Magnetic moments of Tb2Co14Ga3 (R3m)

The starting structure is Materials Project mp-1217733.

Method
VASP relaxed the atoms and the lattice in PBE, with PBE PAW potentials (Co, Ga_d, Tb_3), a 520 eV cutoff, Gaussian smearing of 0.1 eV and 4×4×4 k-points along the computed cell's own vectors. The spins are collinear and spin–orbit coupling is left out, so no moment has an orbital part. An atom's moment is the part within a sphere round it, so the atoms' moments needn't add up to the cell's. In a test, such moments on V to Ni lay typically 0.2 to 0.4 μB from measured ordered moments.

Computing times, on virtual CPUs of a shared server
Method | k-points | Work | Runs | Total CPU time
PBE (VASP) | 4×4×4 | 1 cell of 19 atoms, relaxed | 4 | 5.2 h
A total includes any relaxation, mostly from another method's geometry, and further runs for band edges, spin states, other properties or references, whose cells and meshes can differ.

The 4f electrons of Tb are frozen in the core, as in Tb³⁺, so no computed moment includes theirs. By Hund's rules the free ion has 9 μB, from spin and orbit together, and a crystal's field can lower that. The PBE formation energy is against the pure elements, each relaxed by the same method, and has no fitted corrections. In a test on known compounds, such values lay typically 0.05 eV per atom from measured enthalpies, and over 0.18 in one case of ten. It doesn't show whether the crystal is stable against other compounds.

Results
Net spin moment of the 19-atom cell, without the 4f electrons of Tb: PBE gives 17.61 μB
Formation energy: PBE gives −0.200 eV/atom
Volume: PBE gives 13.13 Å³ per atom

In PBE the state given has parallel spins, and no gap or one of under 0.1 eV. Its spins started with sizes of 2.5 μB on Co. The crystal was first relaxed from a start with parallel spins, and two other patterns of signs were then tried at that geometry. Both ended with much the same moments as the first. An order that wasn't tried may lie lower. The relaxation kept the symmetry of the atoms and their starting spins. Any distortions of under 0.02 Å were then averaged out.

Structure
The crystal is trigonal, R3m (No. 160, hexagonal axes), with a = 8.383 Å, c = 12.294 Å. These and the sites are of the conventional cell, and the computed one has 19 atoms.

Element | Site | Position | Spin moment in PBE, without the 4f electrons of Tb (μB)
Co | 3a | 0, 0, 0.9077 | 1.44
Co | 3a | 0, 0, 0.0946 | 1.50
Co | 9b | 0.3277, 0.1638, 0.1683 | 1.32
Co | 18c | 0.0007, 0.2862, 0.0010 | 1.41
Co | 9b | 0.1611, 0.3221, 0.1784 | 1.15
Ga | 9b | 0.0030, 0.5015, 0.1532 | −0.08
Tb | 3a | 0, 0, 0.6593 | −0.27
Tb | 3a | 0, 0, 0.3325 | −0.27